SrCaLa2Pt (P4/mmm)

SrCaLa2Pt was built from SrCaLa2Rh (P4/mmm) by replacing Rh by Pt.

r2SCAN: meta-GGA DFT (our DFT code), gave the structure
HSE06: hybrid DFT (our DFT code), relaxed for itself

Computing times, on virtual CPUs of a shared AMD EPYC server
Method | k-points | One run
r2SCAN (our DFT code) | 6×6×6 | 40 s on 1 CPU
r2SCAN+SOC (our DFT code) | 6×6×6 | 47 s on 2 CPUs
HSE06 (our DFT code) | 5×5×5 | 45 s on 2 CPUs
One run is the wall time to compute the 5-atom cell from scratch, at fixed geometry with those k-points, plus any analysis of its bands, orbitals and charges, which differs between methods.

The plasma energy is the unscreened one, from the bands' slopes on the Fermi surface, which was sampled on a fine grid of its own, and not on the k-mesh. It is not the plasmon's energy, which is shifted by transitions between bands. Among metals that have been measured, Drude fits to optical data mostly come within 10% of such values for simple and noble metals. They are up to about 40% lower for transition metals and their compounds, and lower still for strongly correlated ones. The mean over directions is a root mean square. Spin-orbit coupling can matter with Pt: in tests on metals with 5d elements, it lowered the plasma energy by 5% typically and 17% at most. The product ρλ of resistivity and mean free path follows from the Fermi surface alone, which was sampled on a fine grid of its own, and not on the k-mesh. It assumes one mean free path λ for all electrons, and gives neither ρ nor λ by itself. The smaller it is, the less resistivity a thin film's or wire's surfaces add. As a guide to real films it is rough: among metals that have been measured, fits to resistivity against thickness match it for some, and are larger for most, at times tenfold. The mean over directions is a harmonic one. Spin-orbit coupling can matter with Pt: in tests on W and Pt, it raised ρλ by 10 to 25%. HSE06 tends to make a metal's bands too wide and its moments too large, so a GGA is often nearer to measurement.

The crystal is tetragonal (P4/mmm). Its primitive cell in JSON:
{"lattice_angstrom": [[5.7473, 0.0, 0.0], [0.0, 5.7473, 0.0], [0.0, 0.0, 5.9517]], "species": ["Ca", "Sr", "Pt", "La", "La"], "fractional": [[0.5, 0.5, 0.0], [0.0, 0.0, 0.0], [0.5, 0.5, 0.5], [0.0, 0.5, 0.5], [0.5, 0.0, 0.5]]}

At 0 K, PBEsol in our DFT code finds no imaginary vibration in a supercell of 40 atoms, though the machine-learned potential MACE-MPA-0 finds it unstable, with imaginary vibration in a supercell of 40 atoms (down to 46i cm⁻¹).

Formation energy (eV/atom): r2SCAN gives −0.483, HSE06 gives −0.493
Volume per atom (Å³): r2SCAN gives 39.32, HSE06 gives 39.61
Drude plasma energy (mean over directions), in eV: r2SCAN gives 2.91
Resistivity times mean free path, ρλ (mean over directions), in 10⁻¹⁶ Ω m²: r2SCAN gives 21.8

It has no band gap in r2SCAN. It has none in HSE06 either. SG4 in the program VASP disagrees on the formation energy, giving −0.357 eV/atom.